Relaxed structures: Sc3HfCo4

In Sc3HfCo4, the spins of the Co atoms were started parallel, alternating in sign from one plane of Co to the next, or absent. Indices refer to the conventional cell of the ordered crystal (Pmmm). On the cubic axes of the simpler crystal in which Sc and Hf aren't told apart, (010) is of the type {110} and (100) is of the type {100}. The atoms, the lattice and the sizes of the moments relaxed in each state.

Sc3HfCo4 (Pmmm), spins ferromagnetic, relaxed in PBEsol (VASP):
{"group": "Pmmm", "cell": {"a": 3.095, "b": 4.36, "c": 8.724}, "sites": [["Co", "1f", 0.5, 0.5, 0], ["Co", "1h", 0.5, 0.5, 0.5], ["Co", "2s", 0.5, 0, 0.257], ["Hf", "1c", 0, 0, 0.5], ["Sc", "1a", 0, 0, 0], ["Sc", "2r", 0, 0.5, 0.2466]]}

Sc3HfCo4 (Pmmm), spins alternating (010) planes, relaxed in PBEsol (VASP):
{"group": "Pmmm", "cell": {"a": 3.072, "b": 4.364, "c": 8.738}, "sites": [["Co", "1f", 0.5, 0.5, 0], ["Co", "1h", 0.5, 0.5, 0.5], ["Co", "2s", 0.5, 0, 0.2572], ["Hf", "1c", 0, 0, 0.5], ["Sc", "1a", 0, 0, 0], ["Sc", "2r", 0, 0.5, 0.2467]]}

Sc3HfCo4 (Pmmm), spins alternating (100) planes, relaxed in PBEsol (VASP):
{"group": "Pmmm", "cell": {"a": 3.105, "b": 4.343, "c": 8.693}, "sites": [["Co", "1f", 0.5, 0.5, 0], ["Co", "1h", 0.5, 0.5, 0.5], ["Co", "2s", 0.5, 0, 0.2571], ["Hf", "1c", 0, 0, 0.5], ["Sc", "1a", 0, 0, 0], ["Sc", "2r", 0, 0.5, 0.2468]]}

Sc3HfCo4 (Pmmm), no spin, relaxed in PBEsol (VASP):
{"group": "Pmmm", "cell": {"a": 3.072, "b": 4.364, "c": 8.738}, "sites": [["Co", "1f", 0.5, 0.5, 0], ["Co", "1h", 0.5, 0.5, 0.5], ["Co", "2s", 0.5, 0, 0.2572], ["Hf", "1c", 0, 0, 0.5], ["Sc", "1a", 0, 0, 0], ["Sc", "2r", 0, 0.5, 0.2467]]}
